Relaxed structures: V2Fe2PtNi3

In V2Fe2PtNi3, a fraction x of the Fe atoms was replaced by Co. Every composition used one cell of 16 atoms with 4 of these sites, and the atoms and the lattice relaxed.

V4Fe3CoPt2Ni6 (C2), spin-polarized, relaxed in r2SCAN:
{"group": "C2", "cell": {"a": 5.096, "b": 14.785, "c": 5.095, "beta": 90.03}, "sites": [["Co", "2b", 0, 0.0042, 0.5], ["Fe", "2a", 0, 0.0051, 0], ["Fe", "2a", 0, 0.5052, 0], ["Fe", "2b", 0, 0.505, 0.5], ["Ni", "4c", 0.2482, 0.1232, 0.2515], ["Ni", "4c", 0.2484, 0.1229, 0.7486], ["Ni", "4c", 0.2496, 0.877, 0.7495], ["Pt", "4c", 0.2485, 0.8759, 0.2508], ["V", "2a", 0, 0.2461, 0], ["V", "2a", 0, 0.745, 0], ["V", "2b", 0, 0.2464, 0.5], ["V", "2b", 0, 0.7451, 0.5]]}

V2FeCoPtNi3 (Imm2), spin-polarized, relaxed in PBEsol:
{"group": "Imm2", "cell": {"a": 3.563, "b": 3.565, "c": 14.671}, "sites": [["Co", "2b", 0, 0.5, 0.7454], ["Fe", "2b", 0, 0.5, 0.2451], ["Ni", "2a", 0, 0, 0.1276], ["Ni", "2a", 0, 0, 0.628], ["Ni", "2a", 0, 0, 0.8712], ["Pt", "2a", 0, 0, 0.3736], ["V", "2b", 0, 0.5, 0.0048], ["V", "2b", 0, 0.5, 0.5042]]}

V2FeCoPtNi3 (Imm2), spin-polarized, relaxed in r2SCAN:
{"group": "Imm2", "cell": {"a": 3.589, "b": 3.592, "c": 14.812}, "sites": [["Co", "2b", 0, 0.5, 0.7457], ["Fe", "2b", 0, 0.5, 0.2449], ["Ni", "2a", 0, 0, 0.1269], ["Ni", "2a", 0, 0, 0.627], ["Ni", "2a", 0, 0, 0.8728], ["Pt", "2a", 0, 0, 0.3741], ["V", "2b", 0, 0.5, 0.0046], ["V", "2b", 0, 0.5, 0.5042]]}

V4FeCo3Pt2Ni6 (C2), spin-polarized, relaxed in r2SCAN:
{"group": "C2", "cell": {"a": 5.072, "b": 14.792, "c": 5.072, "beta": 90.08}, "sites": [["Co", "2a", 0, 0.4955, 0], ["Co", "2b", 0, 0.495, 0.5], ["Co", "2b", 0, 0.9956, 0.5], ["Fe", "2a", 0, 0.9946, 0], ["Ni", "4c", 0.248, 0.3778, 0.7483], ["Ni", "4c", 0.2482, 0.3775, 0.2515], ["Ni", "4c", 0.2494, 0.6218, 0.7492], ["Pt", "4c", 0.2484, 0.6237, 0.2509], ["V", "2a", 0, 0.2532, 0], ["V", "2a", 0, 0.7559, 0], ["V", "2b", 0, 0.2542, 0.5], ["V", "2b", 0, 0.7546, 0.5]]}

V2Co2PtNi3 (I4mm), spin-polarized, relaxed in PBEsol:
{"group": "I4mm", "cell": {"a": 3.554, "c": 14.642}, "sites": [["Co", "4b", 0, 0.5, 0.2454], ["Ni", "2a", 0, 0, 0.1283], ["Ni", "2a", 0, 0, 0.6287], ["Ni", "2a", 0, 0, 0.8699], ["Pt", "2a", 0, 0, 0.373], ["V", "4b", 0, 0.5, 0.0046]]}

V2Co2PtNi3 (started in I4mm), spin-polarized, relaxed in r2SCAN:
{"group": "Fmm2", "cell": {"a": 5.045, "b": 5.046, "c": 14.844}, "sites": [["Co", "8b", 0.25, 0.25, 0.2453], ["Ni", "4a", 0, 0, 0.1276], ["Ni", "4a", 0, 0, 0.6278], ["Ni", "4a", 0, 0, 0.8715], ["Pt", "4a", 0, 0, 0.3736], ["V", "8b", 0.25, 0.25, 0.0044]]}
